Relaxed structures: ZrSiO4

In ZrSiO4, one Si atom in 8 was replaced by B or Bi. All runs used one cell of 48 atoms, in which the atoms and the lattice relaxed.

ZrSiO4 (I41/amd), relaxed in N12 (VASP):
{"group": "I4_1/amd", "origin": 2, "cell": {"a": 6.569, "c": 5.95}, "sites": [["O", "16h", 0, 0.0661, 0.1956], ["Si", "4b", 0, 0.25, 0.375], ["Zr", "4a", 0, 0.25, 0.875]]}

B substituting for Si in ZrSiO4 (I41/amd), 1 in 8, spin-polarized, relaxed in HSE06 (our DFT code):
{"group": "I-42m", "cell": {"a": 9.342, "c": 11.829}, "sites": [["B", "2b", 0, 0, 0.5], ["O", "8i", 0.0859, 0.0859, 0.5793], ["O", "8i", 0.0921, 0.0921, 0.0907], ["O", "8i", 0.1575, 0.1575, 0.7803], ["O", "8i", 0.1587, 0.1587, 0.2845], ["O", "16j", 0.0902, 0.4061, 0.6595], ["O", "16j", 0.1555, 0.3394, 0.9634], ["Si", "2a", 0, 0, 0], ["Si", "4d", 0, 0.5, 0.25], ["Si", "8i", 0.2484, 0.2484, 0.8729], ["Zr", "4c", 0, 0.5, 0], ["Zr", "4e", 0, 0, 0.2566], ["Zr", "8i", 0.2495, 0.2495, 0.6216]]}

B substituting for Si in ZrSiO4 (I41/amd), 1 in 8, spin-polarized, relaxed in PBEsol (our DFT code):
{"group": "I-42m", "cell": {"a": 9.338, "c": 11.852}, "sites": [["B", "2b", 0, 0, 0.5], ["O", "8i", 0.0865, 0.0865, 0.5799], ["O", "8i", 0.0926, 0.0926, 0.0913], ["O", "8i", 0.157, 0.157, 0.7801], ["O", "8i", 0.1585, 0.1585, 0.2842], ["O", "16j", 0.0904, 0.4056, 0.6591], ["O", "16j", 0.155, 0.3399, 0.9638], ["Si", "2a", 0, 0, 0], ["Si", "4d", 0, 0.5, 0.25], ["Si", "8i", 0.2483, 0.2483, 0.873], ["Zr", "4c", 0, 0.5, 0], ["Zr", "4e", 0, 0, 0.2567], ["Zr", "8i", 0.2486, 0.2486, 0.6215]]}

B substituting for Si in ZrSiO4 (I41/amd), 1 in 8, spin-polarized, relaxed in r2SCAN (our DFT code):
{"group": "I-42m", "cell": {"a": 9.351, "c": 11.876}, "sites": [["B", "2b", 0, 0, 0.5], ["O", "8i", 0.0864, 0.0864, 0.5793], ["O", "8i", 0.0924, 0.0924, 0.0903], ["O", "8i", 0.1573, 0.1573, 0.7811], ["O", "8i", 0.1585, 0.1585, 0.2852], ["O", "16j", 0.0903, 0.4059, 0.6601], ["O", "16j", 0.1554, 0.3398, 0.963], ["Si", "2a", 0, 0, 0], ["Si", "4d", 0, 0.5, 0.25], ["Si", "8i", 0.2484, 0.2484, 0.8731], ["Zr", "4c", 0, 0.5, 0], ["Zr", "4e", 0, 0, 0.2565], ["Zr", "8i", 0.249, 0.249, 0.6216]]}

B substituting for Si in ZrSiO4 (I41/amd), 1 in 8, spin-polarized, relaxed in N12 (VASP):
{"group": "I-42m", "cell": {"a": 9.272, "c": 11.798}, "sites": [["B", "2b", 0, 0, 0.5], ["O", "8i", 0.0862, 0.0862, 0.5792], ["O", "8i", 0.0924, 0.0924, 0.0903], ["O", "8i", 0.1573, 0.1573, 0.7809], ["O", "8i", 0.1586, 0.1586, 0.285], ["O", "16j", 0.0903, 0.406, 0.6599], ["O", "16j", 0.1554, 0.3398, 0.9631], ["Si", "2a", 0, 0, 0], ["Si", "4d", 0, 0.5, 0.25], ["Si", "8i", 0.2484, 0.2484, 0.873], ["Zr", "4c", 0, 0.5, 0], ["Zr", "4e", 0, 0, 0.2566], ["Zr", "8i", 0.2489, 0.2489, 0.6215]]}

B substituting for Si in ZrSiO4 (I41/amd), 1 in 8, spin-polarized, relaxed in r2SCAN+D3(BJ)-ATM (our DFT code):
{"group": "I-42m", "cell": {"a": 9.333, "c": 11.863}, "sites": [["B", "2b", 0, 0, 0.5], ["O", "8i", 0.0865, 0.0865, 0.5792], ["O", "8i", 0.0925, 0.0925, 0.0902], ["O", "8i", 0.1572, 0.1572, 0.7812], ["O", "8i", 0.1584, 0.1584, 0.2852], ["O", "16j", 0.0904, 0.4057, 0.6601], ["O", "16j", 0.1552, 0.3398, 0.963], ["Si", "2a", 0, 0, 0], ["Si", "4d", 0, 0.5, 0.25], ["Si", "8i", 0.2484, 0.2484, 0.8731], ["Zr", "4c", 0, 0.5, 0], ["Zr", "4e", 0, 0, 0.2564], ["Zr", "8i", 0.2489, 0.2489, 0.6216]]}

Bi substituting for Si in ZrSiO4 (I41/amd), 1 in 8, spin-polarized, relaxed in HSE06 (our DFT code):
{"group": "I-42m", "cell": {"a": 9.405, "c": 12.246}, "sites": [["Bi", "2b", 0, 0, 0.5], ["O", "8i", 0.092, 0.092, 0.0868], ["O", "8i", 0.1018, 0.1018, 0.6223], ["O", "8i", 0.1575, 0.1575, 0.2863], ["O", "8i", 0.1595, 0.1595, 0.8001], ["O", "16j", 0.0857, 0.4035, 0.1613], ["O", "16j", 0.1498, 0.3331, 0.4695], ["Si", "2a", 0, 0, 0], ["Si", "4d", 0, 0.5, 0.25], ["Si", "8i", 0.2457, 0.2457, 0.3813], ["Zr", "4c", 0, 0.5, 0], ["Zr", "4e", 0, 0, 0.2375], ["Zr", "8i", 0.2466, 0.2466, 0.1347]]}

Bi substituting for Si in ZrSiO4 (I41/amd), 1 in 8, spin-polarized, relaxed in PBEsol (our DFT code):
{"group": "I-42m", "cell": {"a": 9.407, "c": 12.26}, "sites": [["Bi", "2b", 0, 0, 0.5], ["O", "8i", 0.0925, 0.0925, 0.087], ["O", "8i", 0.1019, 0.1019, 0.6237], ["O", "8i", 0.1569, 0.1569, 0.2855], ["O", "8i", 0.1594, 0.1594, 0.7998], ["O", "16j", 0.0855, 0.4029, 0.1606], ["O", "16j", 0.1491, 0.3328, 0.4702], ["Si", "2a", 0, 0, 0], ["Si", "4d", 0, 0.5, 0.25], ["Si", "8i", 0.2452, 0.2452, 0.3812], ["Zr", "4c", 0, 0.5, 0], ["Zr", "4e", 0, 0, 0.2372], ["Zr", "8i", 0.2464, 0.2464, 0.1342]]}

Bi substituting for Si in ZrSiO4 (I41/amd), 1 in 8, spin-polarized, relaxed in r2SCAN (our DFT code):
{"group": "I-42m", "cell": {"a": 9.417, "c": 12.294}, "sites": [["Bi", "2b", 0, 0, 0.5], ["O", "8i", 0.0922, 0.0922, 0.0862], ["O", "8i", 0.1021, 0.1021, 0.6227], ["O", "8i", 0.1573, 0.1573, 0.2866], ["O", "8i", 0.1592, 0.1592, 0.8009], ["O", "16j", 0.0856, 0.4031, 0.1618], ["O", "16j", 0.1494, 0.3329, 0.469], ["Si", "2a", 0, 0, 0], ["Si", "4d", 0, 0.5, 0.25], ["Si", "8i", 0.2456, 0.2456, 0.3812], ["Zr", "4c", 0, 0.5, 0], ["Zr", "4e", 0, 0, 0.2373], ["Zr", "8i", 0.2463, 0.2463, 0.1346]]}

Bi substituting for Si in ZrSiO4 (I41/amd), 1 in 8, spin-polarized, relaxed in N12 (VASP):
{"group": "I-42m", "cell": {"a": 9.343, "c": 12.22}, "sites": [["Bi", "2b", 0, 0, 0.5], ["O", "8i", 0.0921, 0.0921, 0.0863], ["O", "8i", 0.1023, 0.1023, 0.6236], ["O", "8i", 0.1575, 0.1575, 0.2865], ["O", "8i", 0.1593, 0.1593, 0.801], ["O", "16j", 0.0857, 0.4033, 0.1617], ["O", "16j", 0.1495, 0.333, 0.4691], ["Si", "2a", 0, 0, 0], ["Si", "4d", 0, 0.5, 0.25], ["Si", "8i", 0.2455, 0.2455, 0.3813], ["Zr", "4c", 0, 0.5, 0], ["Zr", "4e", 0, 0, 0.2373], ["Zr", "8i", 0.246, 0.246, 0.1347]]}

Bi substituting for Si in ZrSiO4 (I41/amd), 1 in 8, spin-polarized, relaxed in r2SCAN+D3(BJ)-ATM (our DFT code):
{"group": "I-42m", "cell": {"a": 9.399, "c": 12.279}, "sites": [["Bi", "2b", 0, 0, 0.5], ["O", "8i", 0.0924, 0.0924, 0.0861], ["O", "8i", 0.1021, 0.1021, 0.6227], ["O", "8i", 0.1572, 0.1572, 0.2866], ["O", "8i", 0.1592, 0.1592, 0.801], ["O", "16j", 0.0855, 0.4029, 0.1618], ["O", "16j", 0.1492, 0.3329, 0.469], ["Si", "2a", 0, 0, 0], ["Si", "4d", 0, 0.5, 0.25], ["Si", "8i", 0.2455, 0.2455, 0.3812], ["Zr", "4c", 0, 0.5, 0], ["Zr", "4e", 0, 0, 0.2373], ["Zr", "8i", 0.2462, 0.2462, 0.1345]]}
